Relaxed structures: SnP

Films of SnP with (110) faces were cut to different thicknesses. Each has the bulk's composition, and bare surfaces. The in-plane lattice was held at the bulk's, and all atoms relaxed.

The (110) surface of SnP (I4mm), 5.4 Å film, relaxed in PBEsol (Quantum ESPRESSO):
4
Lattice="4.0104 0.0014 0 -0.3631 3.994 0 0 0 15.7034" pbc="T T F"
P -0.094 3.748 6.341
Sn 1.869 1.956 6.74
Sn -0.318 3.952 8.964
P 2.093 1.752 9.362

The (110) surface of SnP (I4mm), 8.1 Å film, relaxed in PBEsol (Quantum ESPRESSO):
6
Lattice="4.0104 0.0014 0 -0.3631 3.994 0 0 0 18.4068" pbc="T T F"
P -0.091 3.745 6.459
Sn 1.842 1.981 6.577
P 2.126 1.721 9.203
Sn -0.303 3.939 9.203
Sn 1.842 1.981 11.83
P -0.091 3.745 11.948

The (110) surface of SnP (I4mm), 10.8 Å film, relaxed in PBEsol (Quantum ESPRESSO):
8
Lattice="4.0104 0.0014 0 -0.3631 3.994 0 0 0 21.1102" pbc="T T F"
P -0.094 3.748 6.502
Sn 1.856 1.968 6.599
Sn -0.329 3.963 9.138
P 2.118 1.729 9.206
P -0.069 3.725 11.904
Sn 1.858 1.967 11.973
Sn -0.331 3.964 14.511
P 2.093 1.752 14.609

The (110) surface of SnP (I4mm), 13.5 Å film, relaxed in PBEsol (Quantum ESPRESSO):
10
Lattice="4.0104 0.0014 0 -0.3631 3.994 0 0 0 23.8136" pbc="T T F"
P -0.085 3.74 6.472
Sn 1.849 1.975 6.597
Sn -0.325 3.959 9.139
P 2.111 1.736 9.202
Sn 1.852 1.972 11.907
P -0.074 3.73 11.907
P 2.111 1.736 14.612
Sn -0.325 3.959 14.675
Sn 1.849 1.975 17.217
P -0.085 3.74 17.342
